Relaxed structures: Mg8FePt11Pd8

A second Fe atom was put on Pt sites at different distances from the first, in Fe-doped Mg2Pt3Pd2. All runs used one cell of 28 atoms, in which the atoms and the lattice relaxed.

Mg8FePt11Pd8 (Cm), spin-polarized, relaxed in r2SCAN:
{"group": "Cm", "cell": {"a": 12.657, "b": 8.034, "c": 8.568, "beta": 100.83}, "sites": [["Fe", "2a", 0.2161, 0, 0.1316], ["Mg", "2a", 0.0783, 0, 0.7041], ["Mg", "2a", 0.0791, 0.5, 0.7059], ["Mg", "2a", 0.421, 0.5, 0.2944], ["Mg", "2a", 0.4249, 0, 0.2995], ["Mg", "4b", 0.0747, 0.257, 0.2073], ["Mg", "4b", 0.4225, 0.2526, 0.795], ["Pd", "2a", 0.1374, 0, 0.41], ["Pd", "2a", 0.1406, 0.5, 0.4195], ["Pd", "2a", 0.359, 0, 0.5818], ["Pd", "2a", 0.3592, 0.5, 0.5795], ["Pd", "4b", 0.1426, 0.2503, 0.9235], ["Pd", "4b", 0.3609, 0.248, 0.0808], ["Pt", "2a", 0.0084, 0, 0.0125], ["Pt", "2a", 0.2162, 0.5, 0.1388], ["Pt", "2a", 0.2827, 0, 0.8661], ["Pt", "2a", 0.2884, 0.5, 0.8627], ["Pt", "2a", 0.4992, 0, 0.9963], ["Pt", "4b", 0.2136, 0.2488, 0.6368], ["Pt", "4b", 0.282, 0.2408, 0.3551], ["Pt", "4b", 0.4985, 0.2512, 0.5001]]}

Mg8FePt11Pd8 (Cm), spin-polarized, relaxed in PBEsol:
{"group": "Cm", "cell": {"a": 12.549, "b": 7.974, "c": 8.547, "beta": 100.29}, "sites": [["Fe", "2a", 0.2166, 0, 0.1328], ["Mg", "2a", 0.0776, 0, 0.7048], ["Mg", "2a", 0.0784, 0.5, 0.7071], ["Mg", "2a", 0.4215, 0.5, 0.2931], ["Mg", "2a", 0.4246, 0, 0.2969], ["Mg", "4b", 0.0751, 0.2547, 0.2075], ["Mg", "4b", 0.423, 0.2521, 0.7944], ["Pd", "2a", 0.1392, 0, 0.4123], ["Pd", "2a", 0.1415, 0.5, 0.4207], ["Pd", "2a", 0.3581, 0, 0.5802], ["Pd", "2a", 0.3582, 0.5, 0.5784], ["Pd", "4b", 0.1434, 0.2496, 0.9245], ["Pd", "4b", 0.359, 0.2473, 0.0796], ["Pt", "2a", 0.0072, 0, 0.01], ["Pt", "2a", 0.2157, 0.5, 0.139], ["Pt", "2a", 0.2831, 0, 0.8653], ["Pt", "2a", 0.2877, 0.5, 0.8626], ["Pt", "2a", 0.4994, 0, 0.9975], ["Pt", "4b", 0.2137, 0.249, 0.6374], ["Pt", "4b", 0.2827, 0.2425, 0.3564], ["Pt", "4b", 0.4987, 0.2509, 0.4997]]}

Mg4FePt5Pd4 (C2/m), close pair, spin-polarized, relaxed in r2SCAN:
{"group": "C2/m", "cell": {"a": 12.769, "b": 8.011, "c": 8.493, "beta": 101.65}, "sites": [["Fe", "4i", 0.0363, 0, 0.8692], ["Mg", "4i", 0.1704, 0.5, 0.2926], ["Mg", "4i", 0.1733, 0, 0.2992], ["Mg", "8j", 0.1763, 0.261, 0.7926], ["Pd", "4i", 0.1088, 0.5, 0.5775], ["Pd", "4i", 0.1126, 0, 0.5903], ["Pd", "8j", 0.1071, 0.2446, 0.0744], ["Pt", "4f", 0.25, 0.25, 0.5], ["Pt", "4i", 0.0344, 0.5, 0.8606], ["Pt", "4i", 0.2423, 0, 0.9851], ["Pt", "8j", 0.0324, 0.2396, 0.3557]]}

Mg4FePt5Pd4 (C2/m), close pair, spin-polarized, relaxed in PBEsol:
{"group": "C2/m", "cell": {"a": 12.613, "b": 7.96, "c": 8.477, "beta": 100.98}, "sites": [["Fe", "4i", 0.0348, 0, 0.3709], ["Mg", "4i", 0.171, 0.5, 0.7917], ["Mg", "4i", 0.1732, 0, 0.7973], ["Mg", "8j", 0.1758, 0.258, 0.2927], ["Pd", "4i", 0.108, 0.5, 0.0775], ["Pd", "4i", 0.1103, 0, 0.0884], ["Pd", "8j", 0.1063, 0.2445, 0.5743], ["Pt", "4e", 0.25, 0.25, 0], ["Pt", "4i", 0.0351, 0.5, 0.3614], ["Pt", "4i", 0.2431, 0, 0.488], ["Pt", "8j", 0.0332, 0.2419, 0.8569]]}

Mg4FePt5Pd4 (Cm), middle pair, spin-polarized, relaxed in r2SCAN:
{"group": "Cm", "cell": {"a": 12.467, "b": 8.051, "c": 8.665, "beta": 100.31}, "sites": [["Fe", "2a", 0.2185, 0, 0.128], ["Fe", "2a", 0.498, 0, 0.9991], ["Mg", "2a", 0.08, 0.5, 0.6975], ["Mg", "2a", 0.0817, 0, 0.7059], ["Mg", "2a", 0.4163, 0.5, 0.2912], ["Mg", "2a", 0.4246, 0, 0.3077], ["Mg", "4b", 0.0753, 0.2494, 0.2129], ["Mg", "4b", 0.422, 0.2584, 0.791], ["Pd", "2a", 0.1391, 0, 0.4125], ["Pd", "2a", 0.1399, 0.5, 0.4185], ["Pd", "2a", 0.3583, 0.5, 0.5796], ["Pd", "2a", 0.3609, 0, 0.583], ["Pd", "4b", 0.1395, 0.2536, 0.9224], ["Pd", "4b", 0.3632, 0.2429, 0.0798], ["Pt", "2a", 0.0082, 0, 0.0112], ["Pt", "2a", 0.2038, 0.5, 0.1351], ["Pt", "2a", 0.2864, 0.5, 0.866], ["Pt", "2a", 0.293, 0, 0.8658], ["Pt", "4b", 0.2139, 0.2485, 0.6381], ["Pt", "4b", 0.2829, 0.2429, 0.3551], ["Pt", "4b", 0.4987, 0.2546, 0.5002]]}

Mg4FePt5Pd4 (Cm), middle pair, spin-polarized, relaxed in PBEsol:
{"group": "Cm", "cell": {"a": 12.364, "b": 7.99, "c": 8.618, "beta": 99.75}, "sites": [["Fe", "2a", 0.2181, 0, 0.1301], ["Fe", "2a", 0.4978, 0, 0.0006], ["Mg", "2a", 0.0785, 0.5, 0.7016], ["Mg", "2a", 0.0806, 0, 0.7068], ["Mg", "2a", 0.4175, 0.5, 0.2901], ["Mg", "2a", 0.4248, 0, 0.3029], ["Mg", "4b", 0.0754, 0.2491, 0.2123], ["Mg", "4b", 0.4229, 0.256, 0.7906], ["Pd", "2a", 0.1402, 0, 0.4141], ["Pd", "2a", 0.1412, 0.5, 0.4209], ["Pd", "2a", 0.3579, 0.5, 0.5787], ["Pd", "2a", 0.359, 0, 0.5798], ["Pd", "4b", 0.1404, 0.2531, 0.9246], ["Pd", "4b", 0.3618, 0.2423, 0.0778], ["Pt", "2a", 0.0073, 0, 0.0091], ["Pt", "2a", 0.2053, 0.5, 0.1357], ["Pt", "2a", 0.2865, 0.5, 0.8653], ["Pt", "2a", 0.2918, 0, 0.8653], ["Pt", "4b", 0.214, 0.2487, 0.6387], ["Pt", "4b", 0.2834, 0.2444, 0.3554], ["Pt", "4b", 0.4989, 0.2535, 0.5]]}

Mg4FePt5Pd4 (Cc), far pair, spin-polarized, relaxed in r2SCAN:
{"group": "Cc", "cell": {"a": 12.728, "b": 8.029, "c": 8.504, "beta": 101.47}, "sites": [["Fe", "4a", 0.341, 0.1233, 0.6307], ["Mg", "4a", 0.0467, 0.1212, 0.7946], ["Mg", "4a", 0.0506, 0.3714, 0.3], ["Mg", "4a", 0.2002, 0.3827, 0.7083], ["Mg", "4a", 0.2002, 0.1317, 0.2069], ["Pd", "4a", 0.2642, 0.1258, 0.9148], ["Pd", "4a", 0.2688, 0.3732, 0.425], ["Pd", "4a", 0.4842, 0.1222, 0.0811], ["Pd", "4a", 0.4851, 0.3738, 0.5789], ["Pt", "4a", 0.1227, 0.374, 0.997], ["Pt", "4a", 0.1327, 0.1242, 0.5123], ["Pt", "4a", 0.3409, 0.3738, 0.1372], ["Pt", "4a", 0.4051, 0.1178, 0.3584], ["Pt", "4a", 0.4076, 0.3657, 0.8548]]}

Mg4FePt5Pd4 (Cc), far pair, spin-polarized, relaxed in PBEsol:
{"group": "Cc", "cell": {"a": 12.586, "b": 7.963, "c": 8.496, "beta": 100.82}, "sites": [["Fe", "4a", 0.4088, 0.3763, 0.8678], ["Mg", "4a", 0.0495, 0.3802, 0.2915], ["Mg", "4a", 0.0497, 0.1294, 0.7934], ["Mg", "4a", 0.2, 0.3722, 0.7024], ["Mg", "4a", 0.2028, 0.1221, 0.2061], ["Pd", "4a", 0.2665, 0.1271, 0.9217], ["Pd", "4a", 0.2672, 0.378, 0.4201], ["Pd", "4a", 0.4807, 0.1272, 0.0747], ["Pd", "4a", 0.484, 0.375, 0.5833], ["Pt", "4a", 0.1186, 0.1246, 0.4904], ["Pt", "4a", 0.1268, 0.3745, 0.0025], ["Pt", "4a", 0.3417, 0.1324, 0.6434], ["Pt", "4a", 0.344, 0.3809, 0.1406], ["Pt", "4a", 0.4097, 0.1259, 0.3622]]}
